Crystal record: Sc6CuTeSe (P-62m)

This crystal was derived from Sc6CuTe2 (P-62m) by replacing 50% of the Te by Se in an ordered pattern, then rearranging the Se and Te atoms into a pattern of space group P-62m.

Our DFT code relaxed the cell in r2SCAN, with our DFT code's soft PAW datasets, plane waves to 500 eV, Gaussian smearing of 0.1 eV. That geometry also served for the hybrid HSE06 (our DFT code) and the hybrid HISS+SOC (our DFT code). A copy was also relaxed with PBEsol (our DFT code).

Computing times, on virtual CPUs of a shared Intel Xeon server
Method | k-points | One run
r2SCAN (our DFT code) | 4×5×5 | 3.9 min on 1 CPU
r2SCAN (VASP) | 4×5×5 | not given
PBEsol (our DFT code) | 4×5×5 | 1.7 min on 1 CPU
rMS-RPBEl (VASP) | 4×5×5 | not given
r2SCAN+SOC (our DFT code) | 4×5×5 | 2.3 min on 6 CPUs
HSE06 (our DFT code) | 4×5×5 | 2.4 min on 12 CPUs
HISS+SOC (our DFT code) | 4×5×5 | 13 min on 16 CPUs
One run is the wall time to compute the 18-atom cell from scratch, at fixed geometry with those k-points, plus any analysis of its bands, orbitals and charges, which differs between methods.

HSE06 tends to make a metal's bands too wide and its moments too large, so a GGA is often nearer to measurement. HISS+SOC tends to make a metal's bands too wide and its moments too large, so a GGA is often nearer to measurement. HISS is a doubly range-separated hybrid on PBE, with exact exchange only at middle range. The density of states is a broadened average over interpolated bands, and can be 20% or more from the value at the Fermi level itself. The k-mesh alone can make changes of about 3% in the density of states, so its trend here is hardly resolved.

Hexagonal, P-62m (No. 189), with a = 7.636 Å, c = 7.452 Å
Sc 6i (0, 0.6011, 0.239), 3f (0, 0.2490, 0), 3g (0, 0.2441, 1/2)
Cu 2e (0, 0, 0.248)
Se 2c (1/3, 2/3, 0)
Te 2d (1/3, 2/3, 1/2)

At 0 K, PBEsol finds no imaginary vibration at the zone centre.

Property | r2SCAN | HSE06 | PBEsol | HISS+SOC
Formation energy (eV/atom) | −0.765 | n/a | −0.726 | n/a
Volume per atom (Å³) | 20.91 | n/a | 20.16 | n/a
Density of states within 0.4 eV of E_F (states/eV per atom) | 1.01 | 0.71 | 1.12 | 0.64

It has no band gap in r2SCAN, and the states at the Fermi level are mainly Sc d. It has none in HSE06 or HISS+SOC either.